Hf2GaO (R3m)

This crystal was modelled from Ti2GaN (R3m) by replacing N by O, then replacing Ti by Hf.

We optimised the atoms and lattice with plane-wave r2SCAN in our DFT code, keeping the symmetry. We then ran RPA@r2SCAN (VASP) on the result. For comparison we relaxed it with the hybrid HSE06 (our DFT code) and PBEsol (our DFT code).

Computing times, on virtual CPUs of a shared AMD EPYC server
Method | k-points | One run
r2SCAN (our DFT code) | 14×14×14 | 2.2 min on 1 CPU
PBEsol (our DFT code) | 14×14×14 | 80 s on 1 CPU
r2SCAN+D3(BJ)-ATM (our DFT code) | 14×14×14 | 76 s on 1 CPU
HISS (our DFT code) | 11×11×11 | 88 s on 8 CPUs
HSE06 (our DFT code) | 11×11×11 | 63 s on 8 CPUs
RPA@r2SCAN (VASP) | n/a | not given
One run is the wall time to compute the 4-atom cell from scratch, at fixed geometry with those k-points, plus any analysis of its bands, orbitals and charges, which differs between methods. The RPA's time for a cell covers about twenty starts of its program, on the primitive cell and several k-meshes, which count as one run.

The RPA's numerical error is about 5 meV per atom in a crystal with a clear gap and 15 in one without, or at times three times that, so it doesn't resolve smaller differences. The Fermi velocity is from interpolated bands, which at times puts it 10 to 20% too low. HSE06 tends to make a metal's bands too wide and its moments too large, so a GGA is often nearer to measurement. The density of states is a broadened average over interpolated bands, and can be 20% or more from the value at the Fermi level itself.

Property | r2SCAN | HSE06 | PBEsol | RPA@r2SCAN
Formation energy (eV/atom) | −1.417 | −1.337 | −1.381 | −1.376
Volume per atom (Å³) | 15.31 | 15.41 | 15.06 | n/a
Density of states at E_F (states/eV per atom) | 0.68 | 0.41 | 0.81 | n/a
Highest phonon at Γ (cm⁻¹) | 444 | 445 | 458 | n/a
Mean Fermi velocity (10⁵ m/s) | 2.8 | 4.1 | 2.3 | n/a

It has no band gap in r2SCAN, and the states at the Fermi level are mainly Hf d. It has none in HISS or HSE06 either. The machine-learned potential MACE-MPA-0 disagrees on the highest TO phonon at Γ, giving 320 cm⁻¹.

At 0 K, r2SCAN finds no imaginary vibration at the zone centre, though the machine-learned potential MACE-MPA-0 finds it unstable, with imaginary vibration in a supercell of 64 atoms (down to 63i cm⁻¹).

The crystal is trigonal (R3m). Its primitive cell in POSCAR format:
Hf2GaO
1.0
-1.5462 2.6781 0
1.5462 2.6781 0
-1.5462 -0.8927 -7.3942
O Hf Ga
1 2 1
Direct
0.3903 0.2193 0.829
0.9913 0.0174 0.0261
0.7904 0.4191 0.6287
0.5579 0.8842 0.3262